Crystal record: Au5In2Bi2 (P-3m1)

This crystal was derived from Au5In2Sb2 (P-3m1) by replacing Sb by Bi.

VASP relaxed the cell in PBEsol, with PBE PAW potentials (In_d, Au, Bi_d), a 450 eV cutoff, Gaussian smearing of 0.1 eV. A copy was also relaxed with r2SCAN (GPAW).

Computing times, on virtual CPUs of a shared AMD EPYC server
Method | k-points | One run
PBEsol (VASP) | 9×9×3 | not given
MS-B86bl (VASP) | 9×9×3 | not given
r2SCAN (GPAW) | 9×9×3 | 3.4 min on 8 CPUs
One run is the wall time to compute the 9-atom cell from scratch, at fixed geometry with those k-points, plus any analysis of its bands, orbitals and charges, which differs between methods.

A machine-learned potential finds that this structure, once disturbed, distorts and gains at least 56 meV per atom. The density of states is a broadened average over interpolated bands, and can be 20% or more from the value at the Fermi level itself.

Formation energy (eV/atom): PBEsol gives −0.047
Volume per atom (Å³): PBEsol gives 22.58, r2SCAN gives 23.55
Density of states at E_F (states/eV per atom): PBEsol gives 0.43, r2SCAN gives 0.38

It has no band gap in PBEsol. The machine-learned potential PET-OMAD-S has no result, as it relaxes the parent to another structure.

The crystal is trigonal (P-3m1). Its primitive cell in POSCAR format:
Au5In2Bi2
1.0
4.256 0 0
-2.128 3.6858 0
0 0 12.9553
In Bi Au
2 2 5
Direct
0 0 0.3526
0 0 0.6474
0.3333 0.6667 0.8748
0.6667 0.3333 0.1252
0 0 0
0.3333 0.6667 0.2478
0.6667 0.3333 0.7522
0.3333 0.6667 0.5479
0.6667 0.3333 0.4521